Relaxed structures: Sn3Si13

In Sn3Si13, every Sn atom was replaced by Ge or Pb. Each began in the structure of Sn3Si13, and the atoms and the lattice relaxed within its symmetry.

Sn3Si13 (R3m), relaxed in PBEsol (VASP):
{"group": "R3m", "cell": {"a": 3.982, "c": 78.471}, "sites": [["Si", "3a", 0, 0, 0.0641], ["Si", "3a", 0, 0, 0.1584], ["Si", "3a", 0, 0, 0.1883], ["Si", "3a", 0, 0, 0.2825], ["Si", "3a", 0, 0, 0.3125], ["Si", "3a", 0, 0, 0.4066], ["Si", "3a", 0, 0, 0.4367], ["Si", "3a", 0, 0, 0.5309], ["Si", "3a", 0, 0, 0.5607], ["Si", "3a", 0, 0, 0.6551], ["Si", "3a", 0, 0, 0.6849], ["Si", "3a", 0, 0, 0.7792], ["Si", "3a", 0, 0, 0.9399], ["Sn", "3a", 0, 0, 0.0311], ["Sn", "3a", 0, 0, 0.8122], ["Sn", "3a", 0, 0, 0.9069]]}

Ge3Si13 (R3m), relaxed in r2SCAN (VASP):
{"group": "R3m", "cell": {"a": 3.874, "c": 75.878}, "sites": [["Ge", "3a", 0, 0, 0.0312], ["Ge", "3a", 0, 0, 0.8125], ["Ge", "3a", 0, 0, 0.9063], ["Si", "3a", 0, 0, 0.0628], ["Si", "3a", 0, 0, 0.1567], ["Si", "3a", 0, 0, 0.1876], ["Si", "3a", 0, 0, 0.2814], ["Si", "3a", 0, 0, 0.3125], ["Si", "3a", 0, 0, 0.4063], ["Si", "3a", 0, 0, 0.4374], ["Si", "3a", 0, 0, 0.5312], ["Si", "3a", 0, 0, 0.5621], ["Si", "3a", 0, 0, 0.6561], ["Si", "3a", 0, 0, 0.687], ["Si", "3a", 0, 0, 0.7809], ["Si", "3a", 0, 0, 0.938]]}

Ge3Si13 (R3m), relaxed in PBEsol (VASP):
{"group": "R3m", "cell": {"a": 3.871, "c": 75.808}, "sites": [["Ge", "3a", 0, 0, 0.0312], ["Ge", "3a", 0, 0, 0.8125], ["Ge", "3a", 0, 0, 0.9063], ["Si", "3a", 0, 0, 0.0628], ["Si", "3a", 0, 0, 0.1567], ["Si", "3a", 0, 0, 0.1877], ["Si", "3a", 0, 0, 0.2814], ["Si", "3a", 0, 0, 0.3125], ["Si", "3a", 0, 0, 0.4063], ["Si", "3a", 0, 0, 0.4374], ["Si", "3a", 0, 0, 0.5312], ["Si", "3a", 0, 0, 0.5622], ["Si", "3a", 0, 0, 0.656], ["Si", "3a", 0, 0, 0.687], ["Si", "3a", 0, 0, 0.7809], ["Si", "3a", 0, 0, 0.938]]}

Pb3Si13 (R3m), relaxed in PBEsol (VASP):
{"group": "R3m", "cell": {"a": 4.006, "c": 79.607}, "sites": [["Pb", "3a", 0, 0, 0.0925], ["Pb", "3a", 0, 0, 0.1884], ["Pb", "3a", 0, 0, 0.9686], ["Si", "3a", 0, 0, 0.0591], ["Si", "3a", 0, 0, 0.2218], ["Si", "3a", 0, 0, 0.3159], ["Si", "3a", 0, 0, 0.3453], ["Si", "3a", 0, 0, 0.44], ["Si", "3a", 0, 0, 0.4692], ["Si", "3a", 0, 0, 0.5637], ["Si", "3a", 0, 0, 0.5933], ["Si", "3a", 0, 0, 0.6874], ["Si", "3a", 0, 0, 0.7171], ["Si", "3a", 0, 0, 0.8116], ["Si", "3a", 0, 0, 0.8409], ["Si", "3a", 0, 0, 0.9352]]}

Ge3Si13 (R3m), held on the lattice of Sn3Si13, relaxed in r2SCAN (VASP):
{"group": "R3m", "cell": {"a": 3.992, "c": 78.586}, "sites": [["Ge", "3a", 0, 0, 0.0937], ["Ge", "3a", 0, 0, 0.1874], ["Ge", "3a", 0, 0, 0.9689], ["Si", "3a", 0, 0, 0.062], ["Si", "3a", 0, 0, 0.2191], ["Si", "3a", 0, 0, 0.313], ["Si", "3a", 0, 0, 0.3439], ["Si", "3a", 0, 0, 0.4379], ["Si", "3a", 0, 0, 0.4688], ["Si", "3a", 0, 0, 0.5627], ["Si", "3a", 0, 0, 0.5937], ["Si", "3a", 0, 0, 0.6875], ["Si", "3a", 0, 0, 0.7185], ["Si", "3a", 0, 0, 0.8124], ["Si", "3a", 0, 0, 0.8433], ["Si", "3a", 0, 0, 0.9372]]}

Ge3Si13 (R3m), held on the lattice of Sn3Si13, relaxed in PBEsol (VASP):
{"group": "R3m", "cell": {"a": 3.982, "c": 78.457}, "sites": [["Ge", "3a", 0, 0, 0.0311], ["Ge", "3a", 0, 0, 0.8126], ["Ge", "3a", 0, 0, 0.9063], ["Si", "3a", 0, 0, 0.0628], ["Si", "3a", 0, 0, 0.1567], ["Si", "3a", 0, 0, 0.1876], ["Si", "3a", 0, 0, 0.2815], ["Si", "3a", 0, 0, 0.3125], ["Si", "3a", 0, 0, 0.4063], ["Si", "3a", 0, 0, 0.4373], ["Si", "3a", 0, 0, 0.5312], ["Si", "3a", 0, 0, 0.5621], ["Si", "3a", 0, 0, 0.6561], ["Si", "3a", 0, 0, 0.6869], ["Si", "3a", 0, 0, 0.7809], ["Si", "3a", 0, 0, 0.938]]}
